Relaxed structures: Sc4Ir2Pt

One point defect at a time was put into Sc4Ir2Pt: Sc vacancy (11-fold site); Sc vacancy (13-fold site); Ir vacancy. The perfect cell has 28 atoms. Its lattice was held, and the atoms relaxed.

A neutral Sc vacancy (11-fold site) in Sc4Ir2Pt (R-3m), 28-atom cell, relaxed in r2SCAN (VASP):
{"group": "R3m", "cell": {"a": 9.087, "c": 22.187}, "sites": [["Ir", "3a", 0, 0, 0.2477], ["Ir", "3a", 0, 0, 0.7585], ["Ir", "9b", 0.167, 0.3339, 0.0842], ["Ir", "9b", 0.173, 0.346, 0.5809], ["Pt", "3a", 0, 0, 0.5014], ["Pt", "9b", 0.1717, 0.3434, 0.8318], ["Sc", "3a", 0, 0, 0.1141], ["Sc", "3a", 0, 0, 0.3719], ["Sc", "3a", 0, 0, 0.8785], ["Sc", "9b", 0.0026, 0.5013, 0.1231], ["Sc", "9b", 0.0056, 0.5028, 0.6287], ["Sc", "9b", 0.0344, 0.5172, 0.3671], ["Sc", "9b", 0.171, 0.3419, 0.2175]]}

A neutral Sc vacancy (11-fold site) in Sc4Ir2Pt (R-3m), 28-atom cell, relaxed in PBEsol (VASP):
{"group": "R3m", "cell": {"a": 9.019, "c": 21.955}, "sites": [["Ir", "3a", 0, 0, 0.247], ["Ir", "3a", 0, 0, 0.7588], ["Ir", "9b", 0.167, 0.334, 0.0848], ["Ir", "9b", 0.1728, 0.3457, 0.5804], ["Pt", "3a", 0, 0, 0.5017], ["Pt", "9b", 0.1717, 0.3434, 0.8318], ["Sc", "3a", 0, 0, 0.1136], ["Sc", "3a", 0, 0, 0.3719], ["Sc", "3a", 0, 0, 0.8786], ["Sc", "9b", 0.0027, 0.5013, 0.123], ["Sc", "9b", 0.0059, 0.5029, 0.6289], ["Sc", "9b", 0.0349, 0.5175, 0.3669], ["Sc", "9b", 0.1709, 0.3418, 0.2177]]}

A neutral Sc vacancy (13-fold site) in Sc4Ir2Pt (R-3m), 28-atom cell, relaxed in r2SCAN (VASP):
{"group": "R3m", "cell": {"a": 9.087, "c": 22.187}, "sites": [["Ir", "3a", 0, 0, 0.2482], ["Ir", "3a", 0, 0, 0.7526], ["Ir", "9b", 0.0061, 0.5031, 0.2497], ["Ir", "9b", 0.1671, 0.3341, 0.0834], ["Pt", "3a", 0, 0, 0.4965], ["Pt", "9b", 0.1672, 0.3344, 0.8334], ["Sc", "3a", 0, 0, 0.1215], ["Sc", "3a", 0, 0, 0.3679], ["Sc", "3a", 0, 0, 0.6279], ["Sc", "9b", 0.0057, 0.5029, 0.3732], ["Sc", "9b", 0.0248, 0.5124, 0.625], ["Sc", "9b", 0.167, 0.334, 0.2139], ["Sc", "9b", 0.1681, 0.3361, 0.4565]]}

A neutral Sc vacancy (13-fold site) in Sc4Ir2Pt (R-3m), 28-atom cell, relaxed in PBEsol (VASP):
{"group": "R3m", "cell": {"a": 9.019, "c": 21.955}, "sites": [["Ir", "3a", 0, 0, 0.2534], ["Ir", "3a", 0, 0, 0.7477], ["Ir", "9b", 0.0056, 0.5028, 0.7491], ["Ir", "9b", 0.1671, 0.3341, 0.584], ["Pt", "3a", 0, 0, 0.9966], ["Pt", "9b", 0, 0.5, 0.0002], ["Sc", "3a", 0, 0, 0.1279], ["Sc", "3a", 0, 0, 0.6214], ["Sc", "3a", 0, 0, 0.8679], ["Sc", "9b", 0.006, 0.503, 0.8731], ["Sc", "9b", 0.0248, 0.5124, 0.1252], ["Sc", "9b", 0.167, 0.3339, 0.7141], ["Sc", "9b", 0.1679, 0.3359, 0.9562]]}

A neutral Ir vacancy in Sc4Ir2Pt (R-3m), 28-atom cell, relaxed in r2SCAN (VASP):
{"group": "R3m", "cell": {"a": 9.087, "c": 22.187}, "sites": [["Ir", "3a", 0, 0, 0.2501], ["Ir", "9b", 0.0004, 0.5002, 0.7516], ["Ir", "9b", 0.0006, 0.5003, 0.2489], ["Pt", "3a", 0, 0, 0.4989], ["Pt", "9b", 0.0015, 0.5007, 0.4994], ["Sc", "3a", 0, 0, 0.1253], ["Sc", "3a", 0, 0, 0.3735], ["Sc", "3a", 0, 0, 0.6234], ["Sc", "3a", 0, 0, 0.8799], ["Sc", "9b", 0.1671, 0.3341, 0.2127], ["Sc", "9b", 0.1694, 0.3388, 0.9608], ["Sc", "9b", 0.1696, 0.3391, 0.4547], ["Sc", "9b", 0.1809, 0.3618, 0.7043]]}

A neutral Ir vacancy in Sc4Ir2Pt (R-3m), 28-atom cell, relaxed in PBEsol (VASP):
{"group": "R3m", "cell": {"a": 9.019, "c": 21.955}, "sites": [["Ir", "3a", 0, 0, 0.2497], ["Ir", "9b", 0.0002, 0.5001, 0.7522], ["Ir", "9b", 0.0005, 0.5003, 0.2482], ["Pt", "3a", 0, 0, 0.4989], ["Pt", "9b", 0.0006, 0.5003, 0.4998], ["Sc", "3a", 0, 0, 0.1247], ["Sc", "3a", 0, 0, 0.3734], ["Sc", "3a", 0, 0, 0.6241], ["Sc", "3a", 0, 0, 0.88], ["Sc", "9b", 0.1671, 0.3342, 0.2129], ["Sc", "9b", 0.1692, 0.3384, 0.961], ["Sc", "9b", 0.1703, 0.3406, 0.4541], ["Sc", "9b", 0.1799, 0.3598, 0.7043]]}
